Relaxed structures: Ga2O3

In Ga2O3, a fraction x of the Ga atoms was replaced by Al. Every composition used one cell of 10 atoms with 4 of these sites, and the atoms and the lattice relaxed.

AlGa3O6 (Cm), relaxed in PBE (VASP):
{"group": "Cm", "cell": {"a": 12.309, "b": 3.04, "c": 5.838, "beta": 103.99}, "sites": [["Al", "2a", 0.159, 0.5, 0.3151], ["Ga", "2a", 0.0934, 0, 0.7986], ["Ga", "2a", 0.3409, 0, 0.6833], ["Ga", "2a", 0.412, 0.5, 0.2069], ["O", "2a", 0.0013, 0.5, 0.2591], ["O", "2a", 0.004, 0.5, 0.7426], ["O", "2a", 0.1618, 0, 0.1186], ["O", "2a", 0.1717, 0, 0.5552], ["O", "2a", 0.3223, 0.5, 0.429], ["O", "2a", 0.3336, 0.5, 0.8918]]}

AlGa3O6 (Cm), relaxed in LDA (GPAW):
{"group": "Cm", "cell": {"a": 12.12, "b": 3.007, "c": 5.789, "beta": 104.01}, "sites": [["Al", "2a", 0.1599, 0.5, 0.3163], ["Ga", "2a", 0.0962, 0, 0.8006], ["Ga", "2a", 0.3399, 0, 0.681], ["Ga", "2a", 0.4102, 0.5, 0.2046], ["O", "2a", 0.0027, 0.5, 0.2568], ["O", "2a", 0.0034, 0.5, 0.7445], ["O", "2a", 0.1666, 0, 0.123], ["O", "2a", 0.171, 0, 0.5501], ["O", "2a", 0.323, 0.5, 0.4342], ["O", "2a", 0.3272, 0.5, 0.889]]}

AlGaO3 (C2/m), relaxed in PBE (VASP):
{"group": "C2/m", "cell": {"a": 12.278, "b": 3.026, "c": 5.765, "beta": 103.34}, "sites": [["Al", "4i", 0.0888, 0, 0.7934], ["Ga", "4i", 0.1562, 0.5, 0.3134], ["O", "4i", 0.0105, 0.5, 0.7453], ["O", "4i", 0.1585, 0, 0.0997], ["O", "4i", 0.1718, 0, 0.5706]]}

Al3GaO6 (Cm), relaxed in PBE (VASP):
{"group": "Cm", "cell": {"a": 12.095, "b": 2.984, "c": 5.722, "beta": 103.69}, "sites": [["Al", "2a", 0.0922, 0, 0.7971], ["Al", "2a", 0.1567, 0.5, 0.3138], ["Al", "2a", 0.4128, 0.5, 0.2079], ["Ga", "2a", 0.343, 0, 0.6839], ["O", "2a", 0.0105, 0.5, 0.7456], ["O", "2a", 0.1575, 0, 0.1092], ["O", "2a", 0.1697, 0, 0.5614], ["O", "2a", 0.3241, 0.5, 0.4225], ["O", "2a", 0.3387, 0.5, 0.9008], ["O", "2a", 0.4948, 0, 0.2576]]}

Al3GaO6 (Cm), relaxed in LDA (GPAW):
{"group": "Cm", "cell": {"a": 11.888, "b": 2.947, "c": 5.659, "beta": 103.78}, "sites": [["Al", "2a", 0.094, 0, 0.7983], ["Al", "2a", 0.157, 0.5, 0.3147], ["Al", "2a", 0.4119, 0.5, 0.2068], ["Ga", "2a", 0.3425, 0, 0.6817], ["O", "2a", 0.0109, 0.5, 0.7468], ["O", "2a", 0.1598, 0, 0.111], ["O", "2a", 0.1692, 0, 0.5582], ["O", "2a", 0.3248, 0.5, 0.4255], ["O", "2a", 0.3351, 0.5, 0.9006], ["O", "2a", 0.495, 0, 0.2567]]}

Al2O3 (C2/m), relaxed in PBE (VASP):
{"group": "C2/m", "cell": {"a": 11.928, "b": 2.941, "c": 5.671, "beta": 104.04}, "sites": [["Al", "4i", 0.0901, 0, 0.7956], ["Al", "4i", 0.1578, 0.5, 0.3168], ["O", "4i", 0.005, 0.5, 0.7425], ["O", "4i", 0.1601, 0, 0.109], ["O", "4i", 0.1736, 0, 0.5675]]}
